Relaxed structures: InGa6Sb7

A uniaxial stress strained InGa6Sb7 along [010]. Positive strain is tensile. Indices refer to the conventional cell of the ordered crystal (Imm2). On the cubic axes of the simpler crystal in which Ga and In aren't told apart, [010] is of the type <110>. The atoms and the rest of the lattice relaxed, so that the only stress is the imposed one.

InGa6Sb7 (Imm2), relaxed in r2SCAN+D3(BJ) (VASP):
{"group": "Imm2", "cell": {"a": 4.358, "b": 30.508, "c": 6.157}, "sites": [["Ga", "4d", 0, 0.1457, 0.9993], ["Ga", "4d", 0, 0.2858, 0.9982], ["Ga", "4d", 0, 0.4258, 0.0017], ["In", "2a", 0, 0, 0.0007], ["Sb", "2b", 0, 0.5, 0.7796], ["Sb", "4d", 0, 0.0761, 0.7451], ["Sb", "4d", 0, 0.2156, 0.7455], ["Sb", "4d", 0, 0.3561, 0.7451]]}

InGa6Sb7 (Imm2), -0.75% uniaxial strain along [010], relaxed in PBEsol (VASP):
{"group": "Imm2", "cell": {"a": 4.369, "b": 30.328, "c": 6.183}, "sites": [["Ga", "4d", 0, 0.1455, 0.9998], ["Ga", "4d", 0, 0.2859, 0.0005], ["Ga", "4d", 0, 0.4259, 0.9982], ["In", "2a", 0, 0, 0.9992], ["Sb", "2b", 0, 0.5, 0.2223], ["Sb", "4d", 0, 0.076, 0.256], ["Sb", "4d", 0, 0.2155, 0.2544], ["Sb", "4d", 0, 0.3562, 0.2553]]}

InGa6Sb7 (Imm2), +0.75% uniaxial strain along [010], relaxed in PBEsol (VASP):
{"group": "Imm2", "cell": {"a": 4.366, "b": 30.787, "c": 6.142}, "sites": [["Ga", "4d", 0, 0.1455, 0.001], ["Ga", "4d", 0, 0.2859, 0.0016], ["Ga", "4d", 0, 0.426, 0.9993], ["In", "2a", 0, 0, 0.0007], ["Sb", "2b", 0, 0.5, 0.2209], ["Sb", "4d", 0, 0.076, 0.2547], ["Sb", "4d", 0, 0.2155, 0.2534], ["Sb", "4d", 0, 0.3561, 0.2541]]}

InGa6Sb7 (Imm2), +1.5% uniaxial strain along [010], relaxed in PBEsol (VASP):
{"group": "Imm2", "cell": {"a": 4.365, "b": 31.016, "c": 6.12}, "sites": [["Ga", "4d", 0, 0.1455, 0.0016], ["Ga", "4d", 0, 0.2859, 0.0022], ["Ga", "4d", 0, 0.426, 0.9999], ["In", "2a", 0, 0, 0.0013], ["Sb", "2b", 0, 0.5, 0.2202], ["Sb", "4d", 0, 0.0759, 0.2541], ["Sb", "4d", 0, 0.2155, 0.2529], ["Sb", "4d", 0, 0.3561, 0.2536]]}

InGa6Sb7 (Imm2), +1.5% uniaxial strain along [010], relaxed in r2SCAN+D3(BJ) (VASP):
{"group": "Imm2", "cell": {"a": 4.357, "b": 30.964, "c": 6.116}, "sites": [["Ga", "4d", 0, 0.1456, 0.0017], ["Ga", "4d", 0, 0.2858, 0.0029], ["Ga", "4d", 0, 0.4259, 0.9993], ["In", "2a", 0, 0, 0.0009], ["Sb", "2b", 0, 0.5, 0.2194], ["Sb", "4d", 0, 0.076, 0.2538], ["Sb", "4d", 0, 0.2155, 0.2535], ["Sb", "4d", 0, 0.3561, 0.2537]]}

InGa6Sb7 (Imm2), +1.5% uniaxial strain along [010], other dimensions held, relaxed in PBEsol (VASP):
{"group": "Imm2", "cell": {"a": 4.367, "b": 31.016, "c": 6.163}, "sites": [["Ga", "4d", 0, 0.1455, 0.0015], ["Ga", "4d", 0, 0.2858, 0.0021], ["Ga", "4d", 0, 0.426, 0.9998], ["In", "2a", 0, 0, 0.0011], ["Sb", "2b", 0, 0.5, 0.2206], ["Sb", "4d", 0, 0.0759, 0.2542], ["Sb", "4d", 0, 0.2155, 0.2529], ["Sb", "4d", 0, 0.3561, 0.2536]]}
